Relaxed structures: IrCu3Al8

Biaxial strain was applied to IrCu3Al8 in the (010) plane. Positive strain is tensile. Indices refer to the conventional cell of the ordered crystal (C222). On the tetragonal axes of the simpler crystal in which Cu and Ir aren't told apart, (010) is of the type {110}. The atoms and the rest of the lattice relaxed, so that the only stress is the imposed one.

IrCu3Al8 (C222), -3% biaxial strain in the (010) plane, relaxed in r2SCAN (VASP):
{"group": "C222", "cell": {"a": 4.714, "b": 8.664, "c": 8.349}, "sites": [["Al", "4k", 0.25, 0.25, 0.5896], ["Al", "4k", 0.25, 0.25, 0.9093], ["Al", "8l", 0.2452, 0.0944, 0.2512], ["Cu", "2b", 0, 0.5, 0], ["Cu", "2c", 0, 0.5, 0.5], ["Cu", "2d", 0, 0, 0.5], ["Ir", "2a", 0, 0, 0]]}

IrCu3Al8 (C222), -3% biaxial strain in the (010) plane, relaxed in PBE (VASP):
{"group": "C222", "cell": {"a": 4.775, "b": 8.738, "c": 8.427}, "sites": [["Al", "4k", 0.25, 0.25, 0.5913], ["Al", "4k", 0.25, 0.25, 0.909], ["Al", "8l", 0.2445, 0.0949, 0.2505], ["Cu", "2b", 0, 0.5, 0], ["Cu", "2c", 0, 0.5, 0.5], ["Cu", "2d", 0, 0, 0.5], ["Ir", "2a", 0, 0, 0]]}

IrCu3Al8 (C222), -1.5% biaxial strain in the (010) plane, relaxed in r2SCAN (VASP):
{"group": "C222", "cell": {"a": 4.787, "b": 8.561, "c": 8.478}, "sites": [["Al", "4k", 0.25, 0.25, 0.5909], ["Al", "4k", 0.25, 0.25, 0.9087], ["Al", "8l", 0.2447, 0.0918, 0.2504], ["Cu", "2b", 0, 0.5, 0], ["Cu", "2c", 0, 0.5, 0.5], ["Cu", "2d", 0, 0, 0.5], ["Ir", "2a", 0, 0, 0]]}

IrCu3Al8 (C222), -1.5% biaxial strain in the (010) plane, relaxed in PBE (VASP):
{"group": "C222", "cell": {"a": 4.849, "b": 8.64, "c": 8.558}, "sites": [["Al", "4k", 0.25, 0.25, 0.5926], ["Al", "4k", 0.25, 0.25, 0.9085], ["Al", "8l", 0.2439, 0.0926, 0.2497], ["Cu", "2b", 0, 0.5, 0], ["Cu", "2c", 0, 0.5, 0.5], ["Cu", "2d", 0, 0, 0.5], ["Ir", "2a", 0, 0, 0]]}

IrCu3Al8 (C222), +1.5% biaxial strain in the (010) plane, relaxed in r2SCAN (VASP):
{"group": "C222", "cell": {"a": 4.933, "b": 8.366, "c": 8.736}, "sites": [["Al", "4k", 0.25, 0.25, 0.5917], ["Al", "4k", 0.25, 0.25, 0.907], ["Al", "8l", 0.2436, 0.0868, 0.2491], ["Cu", "2b", 0, 0.5, 0], ["Cu", "2c", 0, 0.5, 0.5], ["Cu", "2d", 0, 0, 0.5], ["Ir", "2a", 0, 0, 0]]}

IrCu3Al8 (C222), +1.5% biaxial strain in the (010) plane, relaxed in PBE (VASP):
{"group": "C222", "cell": {"a": 4.997, "b": 8.454, "c": 8.818}, "sites": [["Al", "4k", 0.25, 0.25, 0.5931], ["Al", "4k", 0.25, 0.25, 0.9071], ["Al", "8l", 0.2424, 0.0884, 0.2482], ["Cu", "2b", 0, 0.5, 0], ["Cu", "2c", 0, 0.5, 0.5], ["Cu", "2d", 0, 0, 0.5], ["Ir", "2a", 0, 0, 0]]}

IrCu3Al8 (C222), +3% biaxial strain in the (010) plane, relaxed in r2SCAN (VASP):
{"group": "C222", "cell": {"a": 5.006, "b": 8.235, "c": 8.865}, "sites": [["Al", "4k", 0.25, 0.25, 0.5919], ["Al", "4k", 0.25, 0.25, 0.9055], ["Al", "8l", 0.2431, 0.0835, 0.2489], ["Cu", "2b", 0, 0.5, 0], ["Cu", "2c", 0, 0.5, 0.5], ["Cu", "2d", 0, 0, 0.5], ["Ir", "2a", 0, 0, 0]]}

IrCu3Al8 (C222), +3% biaxial strain in the (010) plane, relaxed in PBE (VASP):
{"group": "C222", "cell": {"a": 5.071, "b": 8.317, "c": 8.949}, "sites": [["Al", "4k", 0.25, 0.25, 0.5936], ["Al", "4k", 0.25, 0.25, 0.9053], ["Al", "8l", 0.2418, 0.0855, 0.248], ["Cu", "2b", 0, 0.5, 0], ["Cu", "2c", 0, 0.5, 0.5], ["Cu", "2d", 0, 0, 0.5], ["Ir", "2a", 0, 0, 0]]}

IrCu3Al8 (C222), +3% biaxial strain in the (010) plane, other dimensions held, relaxed in r2SCAN (VASP):
{"group": "C222", "cell": {"a": 5.006, "b": 8.462, "c": 8.865}, "sites": [["Al", "4k", 0.25, 0.25, 0.5917], ["Al", "4k", 0.25, 0.25, 0.9089], ["Al", "8l", 0.2421, 0.0861, 0.2478], ["Cu", "2b", 0, 0.5, 0], ["Cu", "2c", 0, 0.5, 0.5], ["Cu", "2d", 0, 0, 0.5], ["Ir", "2a", 0, 0, 0]]}

IrCu3Al8 (C222), +3% biaxial strain in the (010) plane, other dimensions held, relaxed in PBE (VASP):
{"group": "C222", "cell": {"a": 5.071, "b": 8.546, "c": 8.949}, "sites": [["Al", "4k", 0.25, 0.25, 0.5931], ["Al", "4k", 0.25, 0.25, 0.9087], ["Al", "8l", 0.2406, 0.0878, 0.247], ["Cu", "2b", 0, 0.5, 0], ["Cu", "2c", 0, 0.5, 0.5], ["Cu", "2d", 0, 0, 0.5], ["Ir", "2a", 0, 0, 0]]}
